Mn5Pd (Amm2)

This crystal was derived from Mn5Co (Amm2) by replacing Co by Pd.

The geometry is from r2SCAN (VASP, 500 eV cutoff) under symmetry constraints. Single-point runs followed with RPA@r2SCAN (VASP). Values from PBEsol (VASP) and the machine-learned potential SevenNet-0 follow a separate relaxation.

Computing times, on virtual CPUs of a shared Intel Xeon server
Method | k-points | One run
r2SCAN (VASP) | 14×9×14 | not given
r2SCAN (GPAW) | 14×9×14 | 17 min on 8 CPUs
PBEsol (VASP) | 14×9×14 | not given
v2-sregTM (VASP) | 14×9×14 | not given
r2SCAN+rVV10 (VASP) | 14×9×14 | not given
RPA@r2SCAN (VASP) | n/a | not given
SevenNet-0 | n/a | under 1 s on 1 CPU
One run is the wall time to compute the 6-atom cell from scratch, at fixed geometry with those k-points, plus any analysis of its bands, orbitals and charges, which differs between methods. The RPA's time for a cell covers about twenty starts of its program, on the primitive cell and several k-meshes, which count as one run.

The properties listed below are for a state with no moment on Mn. The formation energy's elemental references include antiferromagnetic fcc Mn. The RPA's numerical error is about 5 meV per atom in a crystal with a clear gap and 15 in one without, or at times three times that, so it doesn't resolve smaller differences. Its formation energies count from magnetic elements whose own energies can be 0.1 to 0.2 eV per atom off. The density of states is a broadened average over interpolated bands, and can be 20% or more from the value at the Fermi level itself. A review of the runs doubts the formation energy from r2SCAN (VASP) and r2SCAN+rVV10 (VASP), as a missing or small moment may come from starting with too little spin, or none.

The crystal is orthorhombic (Amm2). Its primitive cell in POSCAR format:
Mn5Pd
1.0
0 -2.5242 0
4.0112 0 0
0 1.2621 6.628
Mn Pd
5 1
Direct
0.9993 0 0.9986
0.656 0 0.3121
0.3432 0 0.6864
0.8978 0.5 0.7957
0.5524 0.5 0.1049
0.2242 0.5 0.4484

Property | r2SCAN | PBEsol | RPA@r2SCAN | SevenNet-0
Formation energy (eV/atom) | 0.530 | 0.048 | 0.068 | 0.067
Volume per atom (Å³) | 11.18 | 11.03 | n/a | 11.94
Bulk modulus (GPa) | n/a | n/a | n/a | 255
Density of states at E_F (states/eV per atom) | 1.22 | 1.25 | n/a | n/a

It has no band gap in r2SCAN, and the states at the Fermi level are mainly Mn d.

At 0 K, SevenNet-0 finds no imaginary vibration in a supercell of 48 atoms. In r2SCAN it is unstable against its elements.